Relaxed structures: Mg4ZnO5

The outermost plane of Mg on both faces of a (100) film of Mg4ZnO5 was replaced by Cu, Cd or Sn. The film has 20 atoms in its cell. They relaxed, at the in-plane lattice that an earlier step gave it.

A (100) film of Mg4ZnO5, about 9 Å thick ({211} on the underlying cubic axes), relaxed in PBEsol (VASP):
20
Lattice="2.9885 0 0 0 7.3116 0 0 0 20.7874" pbc="T T F"
O 1.494 3.351 6.544
Mg 1.494 7.117 6.773
O 0 6.124 7.314
Mg 0 2.512 7.395
Zn 1.494 4.664 7.957
O 1.494 1.123 8.193
O 0 3.605 9.141
Mg 0 7.255 9.154
Mg 1.494 2.444 10.031
O 1.494 6.103 9.986
O 0 1.202 10.801
Mg 0 4.86 10.756
Mg 1.494 0.05 11.634
O 1.494 3.699 11.646
O 0 6.182 12.594
Zn 0 2.64 12.831
Mg 1.494 4.792 13.393
O 1.494 1.18 13.474
Mg 0 0.188 14.014
O 0 3.953 14.243

A (100) film of Mg4ZnO5, about 9 Å thick ({211} on the underlying cubic axes), with Cu for the outermost Mg, spin-polarized, relaxed in PBEsol (VASP):
20
Lattice="2.9885 0 0 0 7.3116 0 0 0 20.7022" pbc="T T F"
O 1.494 3.464 6.578
Cu 1.494 7.106 6.767
Mg 0 2.486 7.33
O 0 6.123 7.302
Zn 1.494 4.72 8.018
O 1.494 1.196 8.193
O 0 3.607 9.11
Mg 0 7.285 9.087
O 1.494 6.102 9.912
Mg 1.494 2.443 9.982
Mg 0 4.861 10.72
O 0 1.203 10.79
Mg 1.494 0.019 11.615
O 1.494 3.698 11.592
O 0 6.109 12.509
Zn 0 2.584 12.684
O 1.494 1.181 13.4
Mg 1.494 4.819 13.372
Cu 0 0.199 13.935
O 0 3.841 14.124

A (100) film of Mg4ZnO5, about 9 Å thick ({211} on the underlying cubic axes), with Cd for the outermost Mg, relaxed in PBEsol (VASP):
20
Lattice="2.9885 0 0 0 7.3116 0 0 0 20.7022" pbc="T T F"
Cd 1.494 7.246 6.303
O 1.494 3.376 6.538
Mg 0 2.47 7.403
O 0 6.053 7.356
Zn 1.494 4.727 7.965
O 1.494 1.177 8.215
O 0 3.615 9.098
Mg 0 7.259 9.07
O 1.494 6.098 9.934
Mg 1.494 2.429 9.997
Mg 0 4.876 10.705
O 0 1.206 10.768
Mg 1.494 0.046 11.632
O 1.494 3.689 11.604
O 0 6.128 12.487
Zn 0 2.578 12.737
O 1.494 1.252 13.346
Mg 1.494 4.834 13.299
O 0 3.929 14.164
Cd 0 0.059 14.399

A (100) film of Mg4ZnO5, about 9 Å thick ({211} on the underlying cubic axes), with Sn for the outermost Mg, relaxed in PBEsol (VASP):
20
Lattice="2.9885 0 0 0 7.3116 0 0 0 20.7022" pbc="T T F"
Sn 1.494 7.192 6.265
O 1.494 3.591 6.576
Mg 0 2.64 7.258
O 0 6.183 7.366
O 1.494 1.144 8.072
Zn 1.494 4.725 8.104
O 0 3.587 9.138
Mg 0 7.307 9.072
O 1.494 6.109 9.934
Mg 1.494 2.446 9.962
Mg 0 4.859 10.74
O 0 1.196 10.768
O 1.494 3.718 11.564
Mg 1.494 7.309 11.63
Zn 0 2.58 12.598
O 0 6.16 12.63
O 1.494 1.121 13.336
Mg 1.494 4.664 13.445
O 0 3.714 14.126
Sn 0 0.112 14.437
